Relaxed structures: In2AsP

One point defect at a time was put into In2AsP: In-on-P antisite; As vacancy; In vacancy. The perfect cell has 32 atoms. Its lattice was held, and the atoms relaxed.

A neutral In-on-P antisite in In2AsP (P-4m2), 32-atom cell, relaxed in PBEsol:
{"group": "I-42m", "cell": {"a": 11.963, "c": 11.957}, "sites": [["As", "16j", 0.0015, 0.2497, 0.7546], ["In", "2a", 0, 0, 0], ["In", "8i", 0.1195, 0.1195, 0.3732], ["In", "8i", 0.1403, 0.1403, 0.8857], ["In", "16j", 0.1225, 0.3743, 0.6213], ["P", "2b", 0, 0, 0.5], ["P", "4c", 0, 0.5, 0], ["P", "8i", 0.2378, 0.2378, 0.5034]]}

A neutral In vacancy in In2AsP (P-4m2), 32-atom cell, spin-polarized, relaxed in PBEsol:
{"group": "Fmm2", "cell": {"a": 16.918, "b": 16.918, "c": 11.957}, "sites": [["As", "8d", 0.1005, 0, 0.8933], ["As", "8d", 0.1286, 0, 0.3737], ["As", "16e", 0.1239, 0.2491, 0.8733], ["In", "4a", 0, 0, 0.5022], ["In", "8b", 0.25, 0.25, 0.0044], ["In", "8c", 0, 0.246, 0.0089], ["In", "8d", 0.2405, 0, 0.9998], ["In", "16e", 0.1201, 0.1249, 0.24], ["In", "16e", 0.124, 0.1182, 0.7507], ["P", "8c", 0, 0.114, 0.1113], ["P", "8c", 0, 0.1252, 0.6248], ["P", "16e", 0.2499, 0.1237, 0.6263]]}
